Crystal record: Y4InSeS2 (I-4m2)

This crystal was derived from Y4InSe3 (I4/mmm) by replacing 66.7% of the Se by S in an ordered pattern.

We optimised the atoms and lattice with plane-wave r2SCAN, keeping the symmetry. For comparison we relaxed it with PBEsol and the machine-learned potential PET-MAD-S 1.6.

Computing times, on virtual CPUs of a shared AMD EPYC server
Method | k-points | One run
r2SCAN | 9×9×9 | 1.9 min on 1 CPU
PBEsol | 9×9×9 | 75 s on 1 CPU
r2SCAN+D3(BJ) | 9×9×9 | 2.1 min on 2 CPUs
HSE06 | 7×7×7 | 57 s on 8 CPUs
PET-MAD-S 1.6 | n/a | under 1 s on 1 CPU
One run is the wall time to compute the 8-atom cell from scratch, at fixed geometry with those k-points, plus any analysis of its bands, orbitals and charges, which differs between methods.

The formation energy's elemental references include the S8 molecule. The density of states is a broadened average over interpolated bands, and can be 20% or more from the value at the Fermi level itself.

Property | Method and value
Formation energy (eV/atom) | r2SCAN gives −1.784, PBEsol gives −1.617, PET-MAD-S 1.6 gives −1.756
Volume per atom (Å³) | r2SCAN gives 24.16, PBEsol gives 23.16, PET-MAD-S 1.6 gives 24.47
Bulk modulus (GPa) | r2SCAN gives 76, PBEsol gives 80, PET-MAD-S 1.6 gives 70
Density of states within 0.4 eV of E_F (states/eV per atom) | r2SCAN gives 0.27, PBEsol gives 0.31
Shear modulus (GPa) | r2SCAN gives 46, PBEsol gives 45, PET-MAD-S 1.6 gives 33
Debye temperature from elasticity (K) | r2SCAN gives 339, PBEsol gives 333, PET-MAD-S 1.6 gives 287

It has no band gap in r2SCAN, and the states at the Fermi level are mainly Y d. It has none in HSE06 either.

At 0 K, PBEsol finds no imaginary vibration at the zone centre. Its r2SCAN energy of mixing from Y4InSe3 and Y4InS3 in the I4/mmm structure is +3 meV/atom.

Tetragonal, I-4m2 (No. 119), with a = 5.792 Å, c = 11.522 Å
S 2b (0, 0, 1/2), 2d (1/2, 0, 1/4)
Se 2c (0, 1/2, 1/4)
Y 4f (1/2, 0, 0.0052), 4e (0, 0, 0.2581)
In 2a (0, 0, 0)